Relaxed structures: WRuIrCo

A uniaxial stress strained WRuIrCo along [100]. Positive strain is tensile. Indices refer to the conventional cell of the ordered crystal (Pmmm). On the tetragonal axes of the simpler crystal in which Co and W aren't told apart, [100] is of the type <001>. The atoms and the rest of the lattice relaxed, so that the only stress is the imposed one.

WRuIrCo (Pmmm), -1.5% uniaxial strain along [100], relaxed in PBEsol (VASP):
{"group": "Pmmm", "cell": {"a": 3.655, "b": 3.756, "c": 3.835}, "sites": [["Co", "1g", 0, 0.5, 0.5], ["Ir", "1d", 0.5, 0, 0.5], ["Ru", "1f", 0.5, 0.5, 0], ["W", "1a", 0, 0, 0]]}

WRuIrCo (Pmmm), -0.75% uniaxial strain along [100], relaxed in PBEsol (VASP):
{"group": "Pmmm", "cell": {"a": 3.683, "b": 3.745, "c": 3.826}, "sites": [["Co", "1g", 0, 0.5, 0.5], ["Ir", "1d", 0.5, 0, 0.5], ["Ru", "1f", 0.5, 0.5, 0], ["W", "1a", 0, 0, 0]]}

WRuIrCo (Pmmm), +0.75% uniaxial strain along [100], relaxed in PBEsol (VASP):
{"group": "Pmmm", "cell": {"a": 3.726, "b": 3.738, "c": 3.807}, "sites": [["Co", "1d", 0.5, 0, 0.5], ["Ir", "1g", 0, 0.5, 0.5], ["Ru", "1f", 0.5, 0.5, 0], ["W", "1a", 0, 0, 0]]}

WRuIrCo (Pmmm), +1.5% uniaxial strain along [100], relaxed in PBEsol (VASP):
{"group": "Pmmm", "cell": {"a": 3.717, "b": 3.766, "c": 3.798}, "sites": [["Co", "1d", 0.5, 0, 0.5], ["Ir", "1g", 0, 0.5, 0.5], ["Ru", "1f", 0.5, 0.5, 0], ["W", "1a", 0, 0, 0]]}

WRuIrCo (Pmmm), +1.5% uniaxial strain along [100], other dimensions held, relaxed in PBEsol (VASP):
{"group": "Pmmm", "cell": {"a": 3.735, "b": 3.766, "c": 3.816}, "sites": [["Co", "1d", 0.5, 0, 0.5], ["Ir", "1g", 0, 0.5, 0.5], ["Ru", "1f", 0.5, 0.5, 0], ["W", "1a", 0, 0, 0]]}
